Crystal record: SrMgCoGa2 (P4/mmm)

This crystal was derived from BaMgCoGa2 (P4/mmm) by replacing Ba by Sr.

Method
PBEsol: plane-wave DFT, gave the structure
HSE06: hybrid DFT, at the PBEsol geometry
MACE-MPA-0: machine-learned potential, relaxed for itself

Computing times, on virtual CPUs of a shared AMD EPYC server
Method | k-points | One run
PBEsol | 8×8×7 | 50 s on 1 CPU
r2SCAN | 8×8×7 | 33 s on 1 CPU
HSE06 | 8×8×7 | 56 s on 8 CPUs
HISS | 8×8×7 | 49 s on 8 CPUs
MACE-MPA-0 | n/a | under 1 s on 1 CPU
PBEsol+DMFT (w2dynamics) | 10×10×10 | not given
One run is the wall time to compute the 5-atom cell from scratch, at fixed geometry with those k-points, plus any analysis of its bands, orbitals and charges, which differs between methods. DMFT's k-points and times are for primitive cells, which can have fewer atoms, and one run covers its bands and all the iterations of its loop.

A machine-learned potential finds that this structure, once disturbed, distorts and gains at least 18 meV per atom. HSE06 tends to make a metal's bands too wide and its moments too large, so a GGA is often nearer to measurement. The density of states is a broadened average over interpolated bands, and can be 20% or more from the value at the Fermi level itself. The spins were started parallel, and another order may lie lower.

Structure
data_SrMgCoGa2
_symmetry_space_group_name_H-M 'P4/mmm'
_symmetry_Int_Tables_number 123
_cell_length_a 4.603
_cell_length_b 4.603
_cell_length_c 4.771
_cell_angle_alpha 90
_cell_angle_beta 90
_cell_angle_gamma 90
loop_
_atom_site_label
_atom_site_fract_x
_atom_site_fract_y
_atom_site_fract_z
Mg1 0.5 0.5 0
Co1 0.5 0.5 0.5
Ga1 0 0.5 0.5
Sr1 0 0 0

Stability
At 0 K, PBEsol finds no imaginary vibration at the zone centre, though MACE-MPA-0 finds a vibration that is very soft or unstable.

Properties
Formation energy (eV/atom): PBEsol gives −0.277, MACE-MPA-0 gives −0.271
Spin moment per atom (μB): PBEsol gives 0.04, HSE06 gives 0.23
Volume per atom (Å³): PBEsol gives 20.22, MACE-MPA-0 gives 21.28
Bulk modulus (GPa): PBEsol gives 66, MACE-MPA-0 gives 55
Density of states within 0.4 eV of E_F (states/eV per atom): PBEsol gives 0.58, HSE06 gives 0.24
Shear modulus (GPa): PBEsol gives 37, MACE-MPA-0 gives 33

It has no band gap in PBEsol. It has none in HSE06 or HISS either. With 10×10×10 k-points in place of 8×8×7, PBEsol gives a spin moment per atom of 0.00 μB. Dynamical mean-field theory (PBEsol+DMFT in w2dynamics; U = 7.3 eV and J = 0.88 eV on Co d) describes the paramagnet at 600 K. Such results depend on U and J. The paramagnet is a Fermi liquid. It has a mass enhancement of 1.2 and no large unscreened d moment.